Relaxed structures from a DFT study of interstitial Pd in AlAs (F-43m)

They can include metastable forms and reference structures, such as a clean host or a free molecule. Learned potentials proposed many of the starting structures, and made any amorphous part.

A periodic cell (Al27As27Pd, charge +3, net moment 1 μB), relaxed in HSE06:
55
Lattice="-8.5181 0 8.5181 0 8.5181 8.5181 -8.5181 8.5181 0" pbc="T T T"
Pd -1.464 1.435 1.38
Al -8.526 5.684 2.84
Al -2.908 5.697 2.846
Al -5.734 8.501 2.843
Al -5.698 2.878 2.851
As -4.29 4.269 4.255
As -7.132 7.083 4.258
As -9.972 9.918 4.25
Al -2.909 8.504 5.639
Al -2.9 2.869 5.678
Al -5.713 5.677 5.661
Al -0.073 5.678 5.662
Al -8.521 8.502 5.682
Al -5.717 11.321 5.658
As -7.138 4.27 7.067
As -9.981 7.103 7.093
As -4.296 7.085 7.062
As -12.819 9.93 7.09
As -7.129 9.932 7.101
As -9.971 12.762 7.095
Al -5.729 2.875 8.47
Al -8.521 5.699 8.474
Al -2.902 5.682 8.476
Al -11.392 8.533 8.511
Al -5.696 8.5 8.475
Al -8.556 11.349 8.514
Al -5.718 14.199 8.534
As -9.97 4.264 9.92
As -12.818 7.107 9.916
As -7.129 7.109 9.925
As -15.685 9.921 9.907
As -9.975 9.934 9.919
As -4.262 9.916 9.933
As -12.814 12.76 9.912
As -7.132 12.758 9.926
As -9.975 15.619 9.919
Al -5.711 5.679 11.306
Al -8.557 8.534 11.328
Al -11.392 11.351 11.323
Al -17.003 11.45 11.428
Al -11.465 16.949 11.442
As -9.965 7.103 12.746
As -12.819 9.932 12.737
As -7.128 9.929 12.75
As -9.976 12.765 12.741
As -15.604 12.817 12.807
As -12.859 15.555 12.808
Al -5.713 8.536 14.179
Al -8.527 11.395 14.159
Al -11.355 14.201 14.175
As -12.864 12.82 15.544
As -15.605 15.554 15.547
As -9.968 9.919 15.588
Al -11.465 11.463 16.928
Al -16.994 16.948 16.916

A periodic cell (Al27As27Pd, charge +2, net moment 2 μB), relaxed in HSE06:
55
Lattice="-8.5181 0 8.5181 0 8.5181 8.5181 -8.5181 8.5181 0" pbc="T T T"
Al -0.014 0.004 0.015
Al -2.829 2.821 0.03
Al -5.713 5.715 0.023
Al -2.829 0.006 2.827
Al -0.026 2.821 2.826
Al -8.526 5.716 2.831
Al -5.717 8.539 2.828
Al -5.686 2.852 2.863
Al -2.864 5.68 2.864
As -4.275 4.268 4.273
As -7.101 7.108 4.269
As -9.961 9.948 4.276
Al -5.719 0.004 5.717
Al -8.523 2.821 5.718
Al -2.862 2.853 5.683
Al -5.685 5.681 5.682
Al -0.021 5.717 5.713
Al -8.53 8.526 5.661
Al -2.83 8.538 5.715
Al -11.286 5.768 5.782
Al -5.778 11.295 5.779
As -7.105 4.27 7.101
As -4.272 7.108 7.098
As -12.788 9.947 7.101
As -9.956 12.784 7.106
As -9.901 7.155 7.164
As -7.156 9.9 7.156
Al -5.719 2.822 8.516
Al -8.534 5.646 8.531
Al -2.833 5.718 8.52
Al -11.403 8.525 8.534
Al -5.66 8.527 8.528
Al -8.532 11.388 8.532
As -7.166 7.157 9.897
As -15.641 9.945 9.938
As -9.907 9.899 9.907
As -12.792 12.777 9.945
As -9.946 15.629 9.943
As -9.961 4.271 9.962
As -12.793 7.107 9.964
As -4.277 9.948 9.963
As -7.108 12.783 9.957
Al -5.781 5.771 11.28
Al -11.286 11.295 11.282
Al -8.535 8.526 11.404
As -9.964 7.107 12.793
As -7.104 9.947 12.79
As -12.79 9.973 12.791
As -15.632 12.777 12.788
Pd -12.795 12.807 12.784
As -9.952 12.777 12.793
As -12.789 15.61 12.791
As -9.942 9.943 15.644
As -12.788 12.775 15.635
As -15.638 15.629 15.639

A periodic cell (Al27As27Pd, charge +2), relaxed in DD-RSH-CAM:
55
Lattice="-8.5181 0 8.5181 0 8.5181 8.5181 -8.5181 8.5181 0" pbc="T T T"
Al -0.013 0.006 0.016
Al -2.823 0.158 2.823
Al -5.701 2.89 2.849
Al -2.84 5.642 2.845
Al -5.718 8.396 2.829
As -4.274 4.272 4.274
As -7.156 7.033 4.282
As -9.902 10.025 4.285
Al -5.726 0.156 5.719
Al -2.845 2.888 5.696
Al -5.707 5.644 5.701
Al -11.369 5.894 5.709
Al -2.823 8.395 5.719
Al -8.533 8.525 5.656
Al -5.698 11.165 5.713
As -7.132 4.243 7.121
As -4.285 7.033 7.147
As -7.147 9.888 7.146
As -9.931 12.798 7.125
As -9.918 7.155 7.151
As -12.778 10.023 7.151
Al -11.328 2.852 8.477
Al -8.532 5.664 8.53
Al -11.414 8.527 8.533
Al -5.652 8.528 8.528
Al -8.533 11.362 8.532
Al -14.252 11.368 8.587
Al -11.337 14.223 8.583
As -9.931 4.245 9.943
As -12.779 7.032 9.915
As -7.151 7.159 9.91
As -9.919 9.886 9.916
As -4.289 10.026 9.909
As -7.135 12.797 9.937
As -15.609 9.886 9.967
As -12.774 12.759 10.044
As -9.978 15.687 9.968
Al -16.978 11.368 11.332
Al -8.599 14.226 11.335
Al -5.701 5.891 11.35
Al -8.533 8.527 11.409
Al -11.366 11.164 11.351
As -9.909 7.031 12.78
As -12.789 9.741 12.794
As -7.163 10.028 12.777
As -15.516 12.759 12.812
Pd -12.791 12.841 12.792
As -10.067 12.758 12.769
As -12.796 15.843 12.784
Al -16.985 14.224 14.246
Al -8.605 11.369 14.25
As -12.807 12.756 15.538
As -9.972 9.885 15.617
As -15.607 15.686 15.612
Al -14.246 14.223 16.997

A periodic cell (Al27As27Pd, charge +1, net moment 1 μB), relaxed in DD-RSH-CAM:
55
Lattice="-8.5181 0 8.5181 0 8.5181 8.5181 -8.5181 8.5181 0" pbc="T T T"
Al -0.013 0.005 0.014
Al -2.833 0.097 2.832
Al -5.702 2.87 2.848
Al -2.844 5.659 2.848
Al -5.712 8.437 2.835
As -4.274 4.268 4.273
As -7.141 7.063 4.278
As -9.923 9.991 4.28
Al -5.714 0.095 5.709
Al -2.846 2.869 5.697
Al -5.704 5.66 5.699
Al -11.346 5.832 5.727
Al -2.831 8.436 5.713
Al -8.529 8.527 5.669
Al -5.705 11.229 5.717
As -7.127 4.252 7.119
As -4.282 7.063 7.134
As -9.918 7.154 7.149
As -7.136 9.912 7.137
As -12.783 9.989 7.134
As -9.938 12.795 7.119
Al -8.533 5.669 8.53
Al -11.399 8.527 8.535
Al -5.666 8.528 8.528
Al -8.532 11.369 8.532
Al -5.714 14.21 8.502
Al -14.233 11.358 8.56
Al -11.349 14.21 8.559
As -9.937 4.253 9.945
As -12.783 7.063 9.93
As -7.151 7.156 9.912
As -9.929 9.912 9.926
As -4.284 9.992 9.927
As -7.127 12.797 9.943
As -15.617 9.911 9.962
As -12.789 12.781 9.99
As -9.967 15.66 9.96
Al -5.721 5.831 11.331
Al -11.359 11.228 11.347
Al -8.572 14.211 11.348
Al -8.537 8.527 11.396
Al -17.01 11.359 11.351
As -9.924 7.063 12.785
As -12.79 9.803 12.793
As -7.143 9.992 12.783
As -15.573 12.781 12.795
Pd -12.792 12.841 12.79
As -10.01 12.781 12.785
As -12.794 15.769 12.786
Al -8.574 11.36 14.231
Al -17.01 14.21 14.232
As -9.964 9.911 15.621
As -12.793 12.78 15.59
As -15.617 15.659 15.62
Al -11.348 11.36 17.022

A periodic cell (Al27As27Pd), relaxed in DD-RSH-CAM:
55
Lattice="-8.5181 0 8.5181 0 8.5181 8.5181 -8.5181 8.5181 0" pbc="T T T"
Al -2.751 2.735 0.053
Al -0.037 2.74 2.767
Al -8.504 5.66 2.844
Al -2.83 5.663 2.832
Al -11.292 8.52 2.785
Al -5.659 8.506 2.849
As -4.247 4.248 4.252
As -7.085 7.087 4.257
As -9.928 9.91 4.26
Al -5.664 0.035 5.659
Al -5.668 5.661 5.675
Al -8.497 8.502 5.684
Al -2.847 8.511 5.664
Al -11.343 11.348 5.67
As -7.096 4.256 7.095
As -9.932 7.101 7.097
As -4.254 7.09 7.091
As -12.764 9.95 7.102
As -7.089 9.945 7.092
As -9.929 12.771 7.093
Al -14.159 5.654 8.526
Al -8.513 5.674 8.512
Al -11.347 8.518 8.516
Al -5.679 8.507 8.504
Al -8.511 11.349 8.514
Al -14.187 11.363 8.518
Al -11.358 14.18 8.51
As -9.922 4.244 9.934
As -12.76 7.102 9.941
As -7.102 7.105 9.928
As -15.591 9.9 9.91
As -9.938 9.946 9.935
As -4.251 9.909 9.938
As -12.781 12.787 9.949
As -7.09 12.769 9.932
As -9.908 15.587 9.913
Al -8.519 8.52 11.346
Al -5.665 11.349 11.347
Al -5.695 5.681 11.367
Al -11.358 11.359 11.357
As -15.74 12.72 12.671
As -12.737 15.714 12.722
As -9.943 7.105 12.762
As -12.78 9.951 12.78
As -7.105 9.954 12.762
As -9.951 12.788 12.779
Pd -14.027 13.942 14.057
Al -8.528 5.661 14.164
Al -14.191 11.385 14.2
Al -8.52 11.364 14.187
Al -11.375 14.195 14.211
As -9.904 9.899 15.597
As -15.597 15.614 15.598
As -12.662 12.702 15.754
Al -17.014 17.005 17.021

A periodic cell (Al27As27Pd, charge +4), relaxed in DD-RSH-CAM:
55
Lattice="-8.5181 0 8.5181 0 8.5181 8.5181 -8.5181 8.5181 0" pbc="T T T"
Al -5.62 5.625 0.113
Al -0.127 2.778 2.713
Al -5.676 2.843 2.856
Al -8.495 5.665 2.866
Al -2.859 5.655 2.858
Al -5.682 8.482 2.867
As -4.273 4.248 4.265
As -7.097 7.077 4.264
As -9.946 9.907 4.298
Al -5.688 0.101 5.639
Al -0.124 5.657 5.629
Al -8.509 2.845 5.684
Al -2.873 2.841 5.658
Al -11.251 5.636 5.731
Al -5.691 5.664 5.673
Al -8.496 8.483 5.682
Al -2.865 8.48 5.679
Al -5.64 11.244 5.723
As -7.098 4.249 7.088
As -9.909 7.097 7.123
As -4.278 7.071 7.081
As -12.756 9.903 7.139
As -7.115 9.893 7.116
As -9.93 12.732 7.128
Al -5.712 2.845 8.498
Al -8.506 5.656 8.506
Al -2.879 5.68 8.488
Al -11.333 8.488 8.545
Al -5.681 8.48 8.499
Al -0.132 8.607 8.545
Al -8.493 11.331 8.537
Al -2.864 11.354 8.499
As -9.983 4.273 9.896
As -7.126 7.096 9.921
As -15.587 9.901 9.934
As -9.937 9.929 9.939
As -4.311 9.949 9.898
As -9.945 15.544 9.934
As -12.755 7.097 9.969
As -12.758 12.732 9.95
As -7.11 12.746 9.962
Al -5.716 5.674 11.246
Al -2.811 8.607 11.226
Al -8.528 8.51 11.349
Al -11.343 11.333 11.382
As -9.957 7.097 12.747
As -12.762 9.894 12.761
As -7.126 9.934 12.752
As -15.614 12.586 12.784
As -9.918 12.747 12.766
As -12.625 15.585 12.79
Pd -14.613 14.585 13.819
As -9.981 9.95 15.563
As -12.801 12.783 15.585
As -15.611 15.58 15.797

A periodic cell (Al27As27Pd, charge +3, net moment 1 μB), relaxed in DD-RSH-CAM:
55
Lattice="-8.5181 0 8.5181 0 8.5181 8.5181 -8.5181 8.5181 0" pbc="T T T"
Pd -1.464 1.435 1.38
Al -5.7 2.874 2.848
Al -2.904 5.691 2.843
Al -5.733 8.503 2.84
As -9.971 9.919 4.248
As -4.291 4.267 4.254
As -7.131 7.084 4.256
Al -2.905 8.505 5.641
Al -2.897 2.866 5.675
Al -5.714 5.678 5.661
Al -0.073 5.679 5.661
Al -8.524 8.504 5.68
Al -5.717 11.322 5.658
As -7.137 4.268 7.068
As -9.979 7.101 7.093
As -4.297 7.086 7.064
As -12.818 9.932 7.089
As -7.13 9.93 7.1
As -9.973 12.763 7.095
Al -5.728 2.872 8.473
Al -8.525 5.693 8.478
Al -2.898 5.687 8.479
Al -11.393 8.532 8.509
Al -5.697 8.502 8.479
Al -8.556 11.352 8.514
Al -5.718 14.2 8.535
As -9.97 4.254 9.92
As -12.815 7.104 9.919
As -7.131 7.106 9.922
As -15.68 9.923 9.908
As -9.975 9.932 9.919
As -4.266 9.918 9.932
As -12.812 12.762 9.91
As -7.135 12.76 9.928
As -9.975 15.629 9.918
Al -5.711 5.68 11.305
Al -8.556 8.533 11.33
Al -11.392 11.354 11.324
Al -16.998 11.447 11.429
Al -8.53 14.207 11.355
Al -11.47 16.952 11.442
As -9.968 7.101 12.746
As -12.818 9.93 12.738
As -9.975 12.766 12.741
As -7.129 9.931 12.751
As -15.602 12.818 12.808
As -12.86 15.554 12.809
Al -5.713 8.539 14.179
Al -8.53 11.393 14.161
Al -11.355 14.201 14.176
As -12.866 12.821 15.543
As -15.604 15.552 15.546
As -9.969 9.92 15.59
Al -11.47 11.46 16.927
Al -16.989 16.952 16.916

A periodic cell (Al27As27Pd, charge +2, net moment 2 μB), relaxed in DD-RSH-CAM:
55
Lattice="-8.5181 0 8.5181 0 8.5181 8.5181 -8.5181 8.5181 0" pbc="T T T"
Al -0.014 0.003 0.015
Al -2.829 2.823 0.03
Al -5.712 5.715 0.023
Al -2.831 0.004 2.829
Al -0.025 2.822 2.827
Al -8.526 5.716 2.833
Al -5.714 8.541 2.831
Al -5.685 2.852 2.864
Al -2.864 5.68 2.864
As -4.275 4.269 4.273
As -7.101 7.108 4.269
As -9.962 9.948 4.275
Al -5.717 0.002 5.715
Al -8.523 2.822 5.717
Al -2.862 2.853 5.683
Al -5.685 5.681 5.682
Al -0.021 5.717 5.711
Al -8.529 8.526 5.66
Al -2.833 8.54 5.713
Al -11.284 5.768 5.784
Al -5.78 11.295 5.781
As -7.105 4.27 7.1
As -4.271 7.108 7.097
As -12.789 9.947 7.1
As -9.956 12.784 7.106
As -9.899 7.156 7.165
As -7.158 9.898 7.157
Al -5.718 2.823 8.516
Al -8.533 5.645 8.531
Al -2.834 5.717 8.521
Al -11.405 8.526 8.534
Al -5.659 8.527 8.528
Al -8.532 11.388 8.532
As -7.168 7.159 9.895
As -15.641 9.945 9.938
As -9.906 9.897 9.905
As -12.792 12.776 9.945
As -9.946 15.629 9.943
As -9.961 4.271 9.963
As -12.794 7.107 9.965
As -4.277 9.948 9.963
As -7.108 12.783 9.957
Al -5.783 5.772 11.278
Al -11.284 11.295 11.28
Al -8.535 8.526 11.405
As -9.965 7.107 12.793
As -7.103 9.948 12.79
As -12.79 9.978 12.791
As -15.632 12.776 12.788
Pd -12.795 12.807 12.784
As -9.952 12.776 12.793
As -12.789 15.605 12.791
As -9.943 9.943 15.643
As -12.788 12.774 15.635
As -15.638 15.629 15.639

A periodic cell (Al27As27Pd), relaxed in HSE06:
55
Lattice="-8.5181 0 8.5181 0 8.5181 8.5181 -8.5181 8.5181 0" pbc="T T T"
Al -2.743 2.757 0.043
Al -2.737 0.04 2.754
Al -0.016 2.772 2.77
Al -8.509 5.661 2.848
As -4.251 4.253 4.248
As -7.088 7.093 4.254
As -9.914 9.933 4.26
Al -5.668 5.671 5.672
Al -0.024 5.658 5.663
Al -8.506 8.501 5.683
Al -11.353 11.348 5.67
Al -5.68 11.374 5.693
As -7.092 4.258 7.09
As -9.946 7.092 7.085
As -4.255 7.097 7.092
As -12.77 9.933 7.091
As -7.1 9.938 7.099
As -9.943 12.766 7.102
Al -8.507 5.686 8.502
Al -2.849 5.665 8.513
Al -11.352 8.51 8.509
Al -5.681 8.507 8.511
Al -8.523 11.343 8.521
Al -14.176 11.363 8.507
Al -5.662 14.162 8.524
As -9.917 4.264 9.932
As -12.772 7.094 9.928
As -7.097 7.097 9.938
As -15.582 9.914 9.909
As -9.95 9.935 9.938
As -4.249 9.925 9.927
As -7.103 12.765 9.937
As -9.894 15.588 9.899
As -12.78 12.785 9.951
Al -11.354 5.673 11.349
Al -8.519 8.517 11.345
Al -5.67 11.348 11.349
Al -14.177 8.508 11.362
Al -11.362 11.356 11.36
Al -14.188 14.211 11.372
As -15.712 12.727 12.713
As -12.705 15.761 12.671
As -9.94 7.101 12.765
As -7.1 9.94 12.762
As -12.786 9.952 12.783
As -9.953 12.785 12.777
Pd -13.943 14.052 14.024
Al -11.365 8.513 14.181
Al -5.656 8.528 14.161
Al -8.511 11.366 14.175
Al -11.381 14.201 14.184
As -9.901 9.908 15.586
As -15.607 15.612 15.599
As -12.697 12.687 15.74
Al -17.009 17.023 17.018

A periodic cell (Al27As27Pd), relaxed in DD-RSH-CAM:
55
Lattice="-8.5181 0 8.5181 0 8.5181 8.5181 -8.5181 8.5181 0" pbc="T T T"
Al -2.744 2.758 0.043
Al -2.739 0.04 2.755
Al -0.016 2.773 2.771
Al -8.509 5.661 2.848
As -4.251 4.253 4.248
As -7.088 7.093 4.254
As -9.914 9.934 4.261
Al -5.668 5.67 5.672
Al -0.023 5.658 5.663
Al -8.506 8.501 5.683
Al -11.353 11.349 5.67
Al -5.68 11.372 5.693
As -7.092 4.258 7.09
As -9.946 7.091 7.085
As -4.255 7.098 7.092
As -12.77 9.934 7.091
As -7.1 9.939 7.099
As -9.942 12.767 7.102
Al -8.508 5.686 8.502
Al -2.848 5.665 8.513
Al -11.352 8.51 8.51
Al -5.681 8.507 8.511
Al -8.524 11.342 8.521
Al -14.176 11.363 8.507
Al -5.661 14.162 8.525
As -9.917 4.265 9.932
As -12.772 7.094 9.928
As -7.097 7.097 9.938
As -15.582 9.914 9.909
As -9.951 9.936 9.938
As -4.25 9.926 9.927
As -7.103 12.765 9.936
As -9.895 15.588 9.899
As -12.78 12.785 9.95
Al -11.354 5.673 11.349
Al -8.519 8.517 11.345
Al -5.67 11.349 11.349
Al -14.177 8.507 11.362
Al -11.363 11.356 11.36
Al -14.189 14.21 11.371
As -15.709 12.726 12.712
As -12.705 15.758 12.672
As -9.939 7.101 12.765
As -7.101 9.94 12.762
As -12.785 9.951 12.783
As -9.953 12.785 12.777
Pd -13.942 14.051 14.023
Al -11.364 8.512 14.181
Al -5.656 8.529 14.161
Al -8.511 11.365 14.175
Al -11.382 14.201 14.185
As -9.901 9.908 15.586
As -15.606 15.612 15.599
As -12.696 12.688 15.737
Al -17.008 17.023 17.017

A periodic cell (Al27As27Pd, charge +1, net moment 1 μB), relaxed in r2SCAN with forces of up to 0.10 eV/Å left:
55
Lattice="-8.5181 0 8.5181 0 8.5181 8.5181 -8.5181 8.5181 0" pbc="T T T"
Al -8.504 8.5 0.005
Al -2.797 2.801 0.099
Al -5.679 5.679 0.093
Al -11.317 8.481 2.837
Al -5.676 2.82 2.87
Al -2.813 5.672 2.873
As -4.243 4.246 4.263
As -7.104 7.094 4.254
As -9.907 9.917 4.26
Al -5.673 5.668 5.658
Al -8.502 8.504 5.685
Al -11.333 11.339 5.664
Al -11.32 5.706 5.822
Al -5.678 11.316 5.829
As -7.112 4.255 7.06
As -4.257 7.109 7.06
As -12.751 9.901 7.062
As -7.103 9.899 7.144
As -9.889 12.756 7.063
As -9.893 7.112 7.153
Al -5.689 2.801 8.432
Al -2.81 5.679 8.434
Al -8.499 5.638 8.53
Al -11.364 8.509 8.531
Al -5.638 8.501 8.527
Al -8.508 11.355 8.529
As -12.784 12.772 9.792
As -7.106 7.11 9.91
As -15.593 9.932 9.908
As -9.908 9.905 9.924
As -9.942 15.596 9.906
As -9.896 4.254 9.991
As -12.751 7.108 9.987
As -4.254 9.904 9.988
As -7.116 12.756 9.985
Al -5.675 5.687 11.241
Al -11.348 11.331 11.234
Al -14.206 8.529 11.356
Al -8.505 8.503 11.373
Al -16.985 11.319 11.356
Al -8.548 14.205 11.354
As -9.906 7.092 12.799
As -7.099 9.918 12.791
As -12.765 9.957 12.788
As -15.554 12.757 12.788
Pd -12.765 12.773 12.837
As -9.976 12.758 12.789
As -12.762 15.581 12.784
Al -11.318 8.528 14.209
Al -8.537 11.318 14.211
Al -16.98 14.207 14.213
Al -14.207 17 14.209
As -9.935 9.933 15.656
As -15.583 15.596 15.658
As -12.742 12.767 15.772
